Relaxed structures: Ta2W2MoSi10

One point defect at a time was put into Ta2W2MoSi10: Si vacancy (next to 3 Mo, 5 Si, 1 Ta and 1 W); Mo-on-Ta antisite (site 1 of 2); W vacancy (site 1 of 2). The perfect cell has 45 atoms. Its lattice was held, and the atoms relaxed.

A neutral Si vacancy (next to 3 Mo, 5 Si, 1 Ta and 1 W) in Ta2W2MoSi10 (Fmm2), 45-atom cell, relaxed in r2SCAN:
44
Lattice="6.8715 3.9652 0 -6.8715 3.9652 0 0 3.9652 11.4192" pbc="T T T"
Ta -2.281 3.96 0.016
Ta 2.281 3.96 0.016
Ta 0 7.937 0.025
Si 0 1.325 2.315
Si -2.295 2.64 2.316
Si 2.295 2.64 2.316
Ta -4.577 3.967 2.268
Ta 0 3.967 2.265
Ta 4.577 3.967 2.268
Si -2.287 5.291 2.315
Si 2.287 5.291 2.315
Si 0 6.613 2.318
Si 0 2.641 4.601
W -2.294 3.965 4.575
W 2.294 3.965 4.575
Si -4.584 5.286 4.614
Si 0 5.276 4.62
Si 4.584 5.286 4.614
Si -2.292 6.615 4.598
Si 2.292 6.615 4.598
W 0 7.933 4.582
W 0 3.991 6.801
W -2.295 7.931 6.836
W 2.295 7.931 6.836
Si -2.293 5.282 6.87
Si 2.293 5.282 6.87
Si -4.63 6.631 6.911
Si 0 6.614 6.869
Si 4.63 6.631 6.911
Si 0 9.275 6.997
Si 0 5.187 9.09
Si -2.289 6.601 9.105
Si 2.289 6.601 9.105
Mo 0 7.825 9.123
Mo -4.497 7.968 9.12
Mo 4.497 7.968 9.12
Si -2.23 9.266 9.099
Si 2.23 9.266 9.099
Si -4.628 6.622 11.312
Si 4.628 6.622 11.312
Si 0 9.258 11.325
Si -2.302 5.286 11.361
Si 2.302 5.286 11.361
Si 0 6.584 11.378

A neutral Si vacancy (next to 3 Mo, 5 Si, 1 Ta and 1 W) in Ta2W2MoSi10 (Fmm2), 45-atom cell, relaxed in PBEsol:
44
Lattice="6.8474 3.9685 0 -6.8474 3.9685 0 0 3.9685 11.3829" pbc="T T T"
Ta -2.274 3.963 0.013
Ta 2.274 3.963 0.013
Ta 0 7.942 0.02
Si 0 1.326 2.302
Si -2.286 2.641 2.305
Si 2.286 2.641 2.305
Ta -4.561 3.97 2.264
Ta 0 3.97 2.258
Ta 4.561 3.97 2.264
Si -2.278 5.297 2.3
Si 2.278 5.297 2.3
Si 0 6.616 2.305
Si 0 2.64 4.586
W -2.285 3.969 4.562
W 2.285 3.969 4.562
Si -4.568 5.292 4.597
Si 0 5.283 4.599
Si 4.568 5.292 4.597
Si -2.283 6.618 4.581
Si 2.283 6.618 4.581
W 0 7.94 4.57
W 0 3.992 6.782
Si 0 6.617 6.848
W -2.288 7.938 6.816
W 2.288 7.938 6.816
Si -2.285 5.288 6.851
Si 2.285 5.288 6.851
Si -4.607 6.636 6.885
Si 4.607 6.636 6.885
Si 0 9.292 6.99
Si 0 5.182 9.064
Si -2.283 6.604 9.08
Si 2.283 6.604 9.08
Mo 0 7.832 9.093
Mo -4.482 7.973 9.091
Mo 4.482 7.973 9.091
Si -2.201 9.283 9.075
Si 2.201 9.283 9.075
Si -2.294 5.29 11.328
Si 2.294 5.29 11.328
Si -4.606 6.627 11.286
Si 0 6.589 11.341
Si 4.606 6.627 11.286
Si 0 9.273 11.271

A neutral Mo-on-Ta antisite (site 1 of 2) in Ta2W2MoSi10 (Fmm2), 45-atom cell, relaxed in r2SCAN:
{"group": "Fmm2", "cell": {"a": 7.93, "b": 13.743, "c": 22.838}, "sites": [["Mo", "4a", 0, 0, 0.3991], ["Mo", "4a", 0, 0, 0.999], ["Mo", "8c", 0, 0.1664, 0.8987], ["Si", "8d", 0.1648, 0, 0.9], ["Si", "8d", 0.1652, 0, 0.3001], ["Si", "8d", 0.1659, 0, 0.0996], ["Si", "8d", 0.166, 0, 0.7009], ["Si", "8d", 0.1671, 0, 0.499], ["Si", "16e", 0.1654, 0.1666, 0.8004], ["Si", "16e", 0.1656, 0.1649, 0.9989], ["Si", "16e", 0.1657, 0.1667, 0.3993], ["Si", "16e", 0.1659, 0.1669, 0.2008], ["Si", "16e", 0.1669, 0.1666, 0.6009], ["Ta", "4a", 0, 0, 0.6002], ["Ta", "8c", 0, 0.1669, 0.4999], ["Ta", "8c", 0, 0.1669, 0.1004], ["W", "4a", 0, 0, 0.2006], ["W", "4a", 0, 0, 0.8002], ["W", "8c", 0, 0.1664, 0.7012], ["W", "8c", 0, 0.1665, 0.3]]}

A neutral Mo-on-Ta antisite (site 1 of 2) in Ta2W2MoSi10 (Fmm2), 45-atom cell, relaxed in PBEsol:
{"group": "Fmm2", "cell": {"a": 7.937, "b": 13.695, "c": 22.766}, "sites": [["Mo", "4a", 0, 0, 0.3991], ["Mo", "4a", 0, 0, 0.999], ["Mo", "8c", 0, 0.1664, 0.8988], ["Si", "8d", 0.165, 0, 0.9001], ["Si", "8d", 0.1655, 0, 0.3002], ["Si", "8d", 0.1661, 0, 0.0996], ["Si", "8d", 0.1663, 0, 0.7008], ["Si", "8d", 0.1673, 0, 0.499], ["Si", "16e", 0.1657, 0.1666, 0.8004], ["Si", "16e", 0.1657, 0.165, 0.9989], ["Si", "16e", 0.166, 0.1667, 0.3994], ["Si", "16e", 0.1662, 0.1669, 0.2007], ["Si", "16e", 0.1671, 0.1666, 0.6008], ["Ta", "4a", 0, 0, 0.6002], ["Ta", "8c", 0, 0.1668, 0.1004], ["Ta", "8c", 0, 0.1668, 0.4998], ["W", "4a", 0, 0, 0.2007], ["W", "4a", 0, 0, 0.8003], ["W", "8c", 0, 0.1664, 0.7012], ["W", "8c", 0, 0.1665, 0.3]]}

A neutral W vacancy (site 1 of 2) in Ta2W2MoSi10 (Fmm2), 45-atom cell, relaxed in r2SCAN:
{"group": "Fmm2", "cell": {"a": 7.93, "b": 13.743, "c": 22.838}, "sites": [["Mo", "4a", 0, 0, 0.7325], ["Mo", "8c", 0, 0.1671, 0.2323], ["Si", "8d", 0.1605, 0, 0.6289], ["Si", "8d", 0.163, 0, 0.0344], ["Si", "8d", 0.1636, 0, 0.4374], ["Si", "8d", 0.1667, 0, 0.2313], ["Si", "8d", 0.1671, 0, 0.8324], ["Si", "16e", 0.1626, 0.1649, 0.5344], ["Si", "16e", 0.1662, 0.1657, 0.7325], ["Si", "16e", 0.167, 0.1672, 0.1337], ["Si", "16e", 0.1672, 0.1662, 0.3324], ["Si", "16e", 0.1676, 0.1671, 0.9345], ["Ta", "4a", 0, 0, 0.3331], ["Ta", "4a", 0, 0, 0.9335], ["Ta", "8c", 0, 0.1668, 0.8331], ["Ta", "8c", 0, 0.1673, 0.4334], ["W", "4a", 0, 0, 0.1335], ["W", "8c", 0, 0.1645, 0.0345], ["W", "8c", 0, 0.1672, 0.6339]]}

A neutral W vacancy (site 1 of 2) in Ta2W2MoSi10 (Fmm2), 45-atom cell, relaxed in PBEsol:
{"group": "Fmm2", "cell": {"a": 7.937, "b": 13.695, "c": 22.766}, "sites": [["Mo", "4a", 0, 0, 0.0658], ["Mo", "8c", 0, 0.1671, 0.5656], ["Si", "8d", 0.1606, 0, 0.9621], ["Si", "8d", 0.1631, 0, 0.3676], ["Si", "8d", 0.1635, 0, 0.771], ["Si", "8d", 0.167, 0, 0.5647], ["Si", "8d", 0.1672, 0, 0.1658], ["Si", "16e", 0.1628, 0.1643, 0.8677], ["Si", "16e", 0.1665, 0.1657, 0.0659], ["Si", "16e", 0.1671, 0.1672, 0.4671], ["Si", "16e", 0.1673, 0.1662, 0.6657], ["Si", "16e", 0.1677, 0.1672, 0.2677], ["Ta", "4a", 0, 0, 0.2668], ["Ta", "4a", 0, 0, 0.6665], ["Ta", "8c", 0, 0.1669, 0.1664], ["Ta", "8c", 0, 0.1674, 0.7667], ["W", "4a", 0, 0, 0.4669], ["W", "8c", 0, 0.1647, 0.3678], ["W", "8c", 0, 0.1672, 0.9673]]}
